Computed properties of Cd5HgSe3Te3 (P3m1)

Cd5HgSe3Te3 was derived from Cd5ZnSe3Te3 (P3m1; itself made from Cd2SeTe by substitution) by replacing Zn by Hg.

How was it computed?
Structure relaxed by r2SCAN in our DFT code. Also run on that structure: the hybrid HSE06 (VASP).

Computing times, on virtual CPUs of a shared AMD EPYC server
Method | k-points | One run
r2SCAN (our DFT code) | 7×7×1 | 93 s on 1 CPU
r2SCAN+D4 (our DFT code) | 7×7×1 | 76 s on 1 CPU
TASK (GPAW) | 7×7×1 | not given
Hartree-Fock (VASP) | 4×4×1 | not given
HSE06 (VASP) | 4×4×1 | not given
One run is the wall time to compute the 12-atom cell from scratch, at fixed geometry with those k-points, plus any analysis of its bands, orbitals and charges, which differs between methods. Semilocal runs correct the energies, forces and stresses of HSE06 (VASP) for a coarse k-mesh, and a single run's time leaves them out.

Spin-orbit coupling is left out of the properties listed below, though the crystal holds Hg and Te. For the thermal conductivity, force constants were fitted to randomly displaced supercells, with k-meshes of their own, for the phonons' Boltzmann equation with three-phonon, four-phonon and isotope scattering. The crystal is perfect, ordered and at its 0 K volume, and conduction and scattering by electrons are left out. With r2SCAN or PBEsol, half of about 90 measured crystals came within a fifth and nine in ten within a factor of 2, not counting the softest and most anharmonic, for which no value is given. Heat that tunnels between modes is added, by Wigner's formula. Where a gap was too narrow for Born charges, long-range dipole forces are left out, which in tests changed a value by up to about 10%. A random alloy can conduct several times less than an ordered one, and tens of times less if its masses differ widely. A learned potential lacks long-range dipole forces, and is typically 10 to 25% from DFT. The HSE06 k-mesh is coarse, which can put its gap about 0.05 eV off.

What does the calculation predict?
Band gap (eV): r2SCAN gives 0.31, HSE06 gives 0.69
Formation energy (eV/atom): r2SCAN gives −0.574
Volume per atom (Å³): r2SCAN gives 32.06
Mean lattice thermal conductivity at 300 K (W/(m K)): r2SCAN gives 1.72

In r2SCAN the valence edge is mainly Te p; the conduction edge is mainly Cd s. Hartree-Fock typically makes a semiconductor's gap 5.9 eV too wide. Hartree-Fock in the program VASP disagrees on the band gap, giving 6.33 eV. Local-orbital PBEsol in the program SIESTA disagrees on the formation energy, giving −0.330 eV/atom.

What is known of its stability?
At 0 K, r2SCAN finds no imaginary vibration at the zone centre.

Where are the atoms?
data_Cd5HgSe3Te3
_symmetry_space_group_name_H-M 'P3m1'
_symmetry_Int_Tables_number 156
_cell_length_a 4.49
_cell_length_b 4.49
_cell_length_c 22.038
_cell_angle_alpha 90
_cell_angle_beta 90
_cell_angle_gamma 120
loop_
_atom_site_label
_atom_site_fract_x
_atom_site_fract_y
_atom_site_fract_z
Hg1 0 0 0.4947
Se1 0 0 0.0403
Se2 0 0 0.3731
Se3 0 0 0.7074
Cd1 0 0 0.161
Cd2 0.3333 0.6667 0.0051
Cd3 0.3333 0.6667 0.3381
Cd4 0 0 0.8281
Cd5 0.3333 0.6667 0.6723
Te1 0.3333 0.6667 0.2089
Te2 0.3333 0.6667 0.543
Te3 0.3333 0.6667 0.876